Crystal record: Au2MnGeS4 (I-42m)

This crystal was built from Au2ZnSnS4 (I-42m; itself made from Ag2ZnSnS4 by substitution) by replacing Sn by Ge, then replacing Zn by Mn.

Method
VASP relaxed the cell in PBEsol, with PBE PAW potentials (S, Mn_pv, Ge_d, Au), a 500 eV cutoff, Gaussian smearing of 0.1 eV. A copy was also relaxed with the machine-learned potential MACE-MPA-0.

Computing times, on virtual CPUs of a shared server
Method | k-points | One run
PBEsol (VASP) | 8×8×8 | 3.1 min on 4 CPUs
MACE-MPA-0 | n/a | under 1 s on 1 CPU
One run is the wall time to compute the 8-atom cell from scratch, at fixed geometry with those k-points, plus any analysis of its bands, orbitals and charges, which differs between methods.

A machine-learned potential finds that this structure, once disturbed, distorts and gains at least 44 meV per atom. The density of states is a broadened average over interpolated bands, and can be 20% or more from the value at the Fermi level itself. The formation energy's elemental references include antiferromagnetic fcc Mn and the S8 molecule. Bulk Au2MnGeS4 was computed with parallel spins. At its relaxed geometry under PBEsol, one antiparallel start ends within 15 meV per magnetic atom, so the true order is left open.

Structure
Tetragonal, I-42m (No. 121), with a = 5.467 Å, c = 11.198 Å
S 8i (0.242, 0.242, 0.3849)
Mn 2a (0, 0, 0)
Ge 2b (0, 0, 1/2)
Au 4d (0, 1/2, 1/4)

Properties
Formation energy (eV/atom): PBEsol gives −0.163, MACE-MPA-0 gives −0.212
Spin moment per atom (μB): PBEsol gives 0.61
Volume per atom (Å³): PBEsol gives 20.92, MACE-MPA-0 gives 21.62
Density of states at E_F (states/eV per atom): PBEsol gives 0.14

It has no band gap in PBEsol, and the states at the Fermi level are mainly S p, Mn d and Au d.

Stability
At 0 K, MACE-MPA-0 finds a vibration that is very soft or unstable.